Relaxed structures: Ti3IrCo2

In Ti3IrCo2, every Ir atom was replaced by Zn, Rh or Pt. Each began in the structure of Ti3IrCo2, and the atoms and the lattice relaxed within its symmetry.

Ti3IrCo2 (P4/mmm), spin-polarized, relaxed in HSE06 (doubtful):
{"group": "P4/mmm", "cell": {"a": 3.025, "c": 9.183}, "sites": [["Co", "2h", 0.5, 0.5, 0.1666], ["Ir", "1d", 0.5, 0.5, 0.5], ["Ti", "1a", 0, 0, 0], ["Ti", "2g", 0, 0, 0.3226]]}

Ti3ZnCo2 (P4/mmm), relaxed in HSE06:
{"group": "P4/mmm", "cell": {"a": 2.972, "c": 9.21}, "sites": [["Co", "2h", 0.5, 0.5, 0.1528], ["Ti", "1a", 0, 0, 0], ["Ti", "2g", 0, 0, 0.3147], ["Zn", "1d", 0.5, 0.5, 0.5]]}

Ti3RhCo2 (P4/mmm), spin-polarized, relaxed in r2SCAN (doubtful):
{"group": "P4/mmm", "cell": {"a": 3.021, "c": 9.092}, "sites": [["Co", "2h", 0.5, 0.5, 0.1657], ["Rh", "1d", 0.5, 0.5, 0.5], ["Ti", "1a", 0, 0, 0], ["Ti", "2g", 0, 0, 0.3239]]}

Ti3RhCo2 (P4/mmm), spin-polarized, relaxed in HSE06 (doubtful):
{"group": "P4/mmm", "cell": {"a": 3.033, "c": 9.135}, "sites": [["Co", "2h", 0.5, 0.5, 0.167], ["Rh", "1d", 0.5, 0.5, 0.5], ["Ti", "1a", 0, 0, 0], ["Ti", "2g", 0, 0, 0.3243]]}

Ti3PtCo2 (P4/mmm), spin-polarized, relaxed in r2SCAN (doubtful):
{"group": "P4/mmm", "cell": {"a": 2.916, "c": 9.882}, "sites": [["Co", "2h", 0.5, 0.5, 0.1526], ["Pt", "1d", 0.5, 0.5, 0.5], ["Ti", "1a", 0, 0, 0], ["Ti", "2g", 0, 0, 0.311]]}
